Computed properties of Zr2VCN2 (P3m1)

Zr2VCN2 was modelled from Ti2VCN2 (P3m1; itself made from TiN by substitution) by replacing Ti by Zr.

Structure relaxed by PBE in the program VASP. Relaxed separately: the machine-learned potential PET-OMAD-S.

Computing times, on virtual CPUs of a shared server
Method | k-points | One run
PBE (VASP) | 15×15×5 | 1.8 min on 1 CPU
r2SCAN+rVV10 (VASP) | 15×15×5 | 6 min on 2 CPUs
PET-OMAD-S | n/a | under 1 s on 1 CPU
One run is the wall time to compute the 6-atom cell from scratch, at fixed geometry with those k-points, plus any analysis of its bands, orbitals and charges, which differs between methods.

The formation energy's elemental references include diamond-cubic C. The plasma energy is the unscreened one, from the bands' slopes on the Fermi surface, which was sampled on a fine grid of its own, and not on the k-mesh. It is not the plasmon's energy, which is shifted by transitions between bands. Among metals that have been measured, Drude fits to optical data mostly come within 10% of such values for simple and noble metals. They are up to about 40% lower for transition metals and their compounds, and lower still for strongly correlated ones. The mean over directions is a root mean square. The product ρλ of resistivity and mean free path follows from the Fermi surface alone, which was sampled on a fine grid of its own, and not on the k-mesh. It assumes one mean free path λ for all electrons, and gives neither ρ nor λ by itself. The smaller it is, the less resistivity a thin film's or wire's surfaces add. As a guide to real films it is rough: among metals that have been measured, fits to resistivity against thickness match it for some, and are larger for most, at times tenfold. The mean over directions is a harmonic one, and can be far from the value in any one direction: here the values in the basal plane and along c differ by a factor of up to 1.6.

The crystal is trigonal (P3m1). Its primitive cell in POSCAR format:
Zr2VCN2
1.0
3.197 0 0
-1.5985 2.7687 0
0 0 7.6199
C N Zr V
1 2 2 1
Direct
0.6667 0.3333 0.1445
0.3333 0.6667 0.8438
0 0 0.5065
0.6667 0.3333 0.6837
0.3333 0.6667 0.3171
0 0 0.0044

Formation energy (eV/atom): PBE gives −1.245, PET-OMAD-S gives −1.393
Volume per atom (Å³): PBE gives 11.24, PET-OMAD-S gives 10.86
Drude plasma energy (mean over directions), in eV: PBE gives 4.17
Resistivity times mean free path, ρλ (mean over directions), in 10⁻¹⁶ Ω m²: PBE gives 12.6

It has no band gap in PBE, and the states at the Fermi level are mainly V d and Zr d.

At 0 K, PET-OMAD-S finds it unstable, with imaginary vibration in a supercell of 24 atoms (down to 107i cm⁻¹).